Relaxed structures: In3Se2

Films of In3Se2 with (10-11) faces were cut to different thicknesses. Each has the bulk's composition, and bare surfaces. The in-plane lattice was held at the bulk's, and all atoms relaxed.

In3Se2 (R-3m), relaxed in r2SCAN+D4:
{"group": "R-3m", "cell": {"a": 4.09, "c": 27.439}, "sites": [["In", "3a", 0, 0, 0], ["In", "6c", 0, 0, 0.2049], ["Se", "6c", 0, 0, 0.4054]]}

The (10-11) surface of In3Se2 (R-3m), 3.5 Å film, relaxed in r2SCAN:
5
Lattice="4.1091 0 0 -2.0545 9.3008 0 0 0 15.8295" pbc="T T F"
Se 0 2.058 7.072
In 2.055 5.931 7.249
In 2.055 0.469 7.915
In 0 4.308 8.58
Se 2.055 8.181 8.757

The (10-11) surface of In3Se2 (R-3m), 3.5 Å film, relaxed in PBEsol:
5
Lattice="4.0781 0 0 -2.039 9.0794 0 0 0 15.8295" pbc="T T F"
Se 0 2.007 7.001
In 2.039 5.801 7.247
In 2.039 0.458 7.915
In 0 4.194 8.583
Se 2.039 7.988 8.829

The (10-11) surface of In3Se2 (R-3m), 3.5 Å film, relaxed in r2SCAN+D4:
5
Lattice="4.0899 0 0 -2.045 9.2218 0 0 0 15.8295" pbc="T T F"
Se 0 2.024 7.009
In 2.045 5.901 7.268
In 2.045 0.465 7.915
In 0 4.251 8.561
Se 2.045 8.127 8.82

The (10-11) surface of In3Se2 (R-3m), 7.0 Å film, relaxed in r2SCAN:
10
Lattice="4.1091 0 0 -2.0545 9.3008 0 0 0 19.3306" pbc="T T F"
Se 0 1.924 6.601
In 2.055 6.1 7.179
In 2.055 0.671 7.833
In 0 3.942 8.466
Se 2.055 7.97 9.369
Se 2.055 2.737 9.962
In 0 6.766 10.865
In 0 0.736 11.498
In 2.055 4.608 12.151
Se 0 8.783 12.73

The (10-11) surface of In3Se2 (R-3m), 7.0 Å film, relaxed in PBEsol:
10
Lattice="4.0781 0 0 -2.039 9.0794 0 0 0 19.3306" pbc="T T F"
Se 0 1.986 6.651
In 2.039 5.769 7.203
In 2.039 0.723 7.882
In 0 3.858 8.654
Se 2.039 7.853 9.194
Se 2.039 2.6 10.136
In 0 6.595 10.677
In 0 0.65 11.449
In 2.039 4.684 12.127
Se 0 8.467 12.679

The (10-11) surface of In3Se2 (R-3m), 10.5 Å film, relaxed in r2SCAN:
15
Lattice="4.1091 0 0 -2.0545 9.3008 0 0 0 22.8317" pbc="T T F"
Se 0 1.872 6.611
In 2.055 6.049 7.096
In 2.055 0.704 7.942
In 0 3.933 8.405
Se 2.055 7.998 9.158
Se 2.055 2.727 9.903
In 0 6.505 10.526
In 0 0.938 11.416
In 2.055 4.672 12.306
Se 0 8.449 12.929
Se 0 3.178 13.673
In 2.055 7.244 14.427
In 2.055 1.172 14.89
In 0 5.127 15.736
Se 0 0.004 16.221

The (10-11) surface of In3Se2 (R-3m), 10.5 Å film, relaxed in PBEsol:
15
Lattice="4.0781 0 0 -2.039 9.0794 0 0 0 22.8317" pbc="T T F"
Se 0 1.84 6.655
In 2.039 5.862 7.168
In 2.039 0.664 7.994
In 0 3.845 8.467
Se 2.039 7.823 9.201
Se 2.039 2.64 9.983
In 0 6.33 10.537
In 0 0.916 11.416
In 2.039 4.58 12.295
Se 0 8.27 12.848
Se 0 3.087 13.631
In 2.039 7.065 14.364
In 2.039 1.167 14.838
In 0 5.049 15.663
Se 2.039 9.071 16.177

The (10-11) surface of In3Se2 (R-3m), 10.5 Å film, relaxed in r2SCAN+D4:
15
Lattice="4.0899 0 0 -2.045 9.2218 0 0 0 22.8317" pbc="T T F"
Se 0 1.846 6.618
In 2.045 6.072 7.035
In 2.045 0.679 7.953
In 0 3.91 8.407
Se 2.045 7.936 9.19
Se 2.045 2.706 9.91
In 0 6.44 10.542
In 0 0.93 11.416
In 2.045 4.642 12.29
Se 0 8.376 12.921
Se 0 3.145 13.642
In 2.045 7.172 14.424
In 2.045 1.18 14.879
In 0 5.009 15.796
Se 0 0.014 16.214
